Relaxed structures: PbCdI4

In PbCdI4, one Pb atom in 4 was replaced by Al or In. All runs used one cell of 24 atoms, in which the atoms and the lattice relaxed.

Al substituting for Pb in PbCdI4 (R-3m), 1 in 4, spin-polarized, relaxed in PBE+D3(BJ):
{"group": "R-3m", "cell": {"a": 8.685, "c": 41.449}, "sites": [["Al", "3a", 0, 0, 0], ["Cd", "3b", 0, 0, 0.5], ["Cd", "9d", 0, 0.5, 0.5], ["I", "6c", 0, 0, 0.1265], ["I", "6c", 0, 0, 0.285], ["I", "18h", 0.0013, 0.5007, 0.1258], ["I", "18h", 0.0262, 0.5131, 0.7114], ["Pb", "9e", 0, 0.5, 0]]}

In substituting for Pb in PbCdI4 (R-3m), 1 in 4, spin-polarized, relaxed in PBE+D3(BJ):
{"group": "R-3m", "cell": {"a": 8.703, "c": 41.776}, "sites": [["Cd", "3b", 0, 0, 0.5], ["Cd", "9d", 0, 0.5, 0.5], ["I", "6c", 0, 0, 0.1266], ["I", "6c", 0, 0, 0.2854], ["I", "18h", 0.0004, 0.5002, 0.1264], ["I", "18h", 0.007, 0.5035, 0.7136], ["In", "3a", 0, 0, 0], ["Pb", "9e", 0, 0.5, 0]]}
